Computed properties of Cs2SnH6 (P-3m1)

This crystal was modelled from K2SiH6 (P-3m1) by replacing Si by Sn, then replacing K by Cs.

Structure relaxed by r2SCAN in our DFT code. Also run on that structure: RPA@r2SCAN (VASP). Relaxed separately: the hybrid HSE06 (our DFT code) and PBEsol (VASP).

Computing times, on virtual CPUs of a shared AMD EPYC server
Method | k-points | One run
r2SCAN (our DFT code) | 5×5×5 | 19 s on 1 CPU
r2SCAN (VASP) | 5×5×5 | not given
PBEsol (VASP) | 5×5×5 | not given
r2SCAN+SOC (our DFT code) | 5×5×5 | 36 s on 1 CPU
OFR2 (VASP) | 5×5×5 | not given
r2SCANh (VASP) | 3×3×3 | not given
HSE06 (our DFT code) | 5×5×5 | 33 s on 2 CPUs
RPA@r2SCAN (VASP) | n/a | not given
One run is the wall time to compute the 9-atom cell from scratch, at fixed geometry with those k-points, plus any analysis of its bands, orbitals and charges, which differs between methods. Semilocal runs correct the energies, forces and stresses of r2SCANh (VASP) for a coarse k-mesh, and a single run's time leaves them out. The RPA's time for a cell covers about twenty starts of its program, on the primitive cell and several k-meshes, which count as one run.

The RPA's numerical error is about 5 meV per atom in a crystal with a clear gap and 15 in one without, or at times three times that, so it doesn't resolve smaller differences.

The crystal is trigonal (P-3m1). Its primitive cell in POSCAR format:
Cs2SnH6
1.0
6.1633 0 0
-3.0816 5.3376 0
0 0 4.9968
H Sn Cs
6 1 2
Direct
0.291 0.1455 0.7908
0.709 0.8545 0.2092
0.8545 0.1455 0.7908
0.1455 0.8545 0.2092
0.8545 0.709 0.7908
0.1455 0.291 0.2092
0 0 0
0.6667 0.3333 0.2813
0.3333 0.6667 0.7187

Sn has 6 H at 1.87 Å.

Property | Method and value
Band gap (eV) | r2SCAN gives 2.08, HSE06 gives 2.53, PBEsol gives 1.40
Formation energy (eV/atom) | r2SCAN gives −0.101, HSE06 gives −0.039, PBEsol gives −0.077, RPA@r2SCAN gives −0.077
Volume per atom (Å³) | r2SCAN gives 18.26, HSE06 gives 18.63, PBEsol gives 17.11
Bulk modulus (GPa) | HSE06 gives 13, PBEsol gives 17
Harmonic-mean electron mass (m_e) | r2SCAN gives 0.397, HSE06 gives 0.386, PBEsol gives 0.368
Harmonic-mean hole mass (m_e) | HSE06 gives 1.12

In r2SCAN the gap is nearly direct; the valence edge is mainly H s. LDA in our DFT code has no result, as its electronic state failed the program's own checks.

At 0 K, r2SCAN finds no imaginary vibration at the zone centre.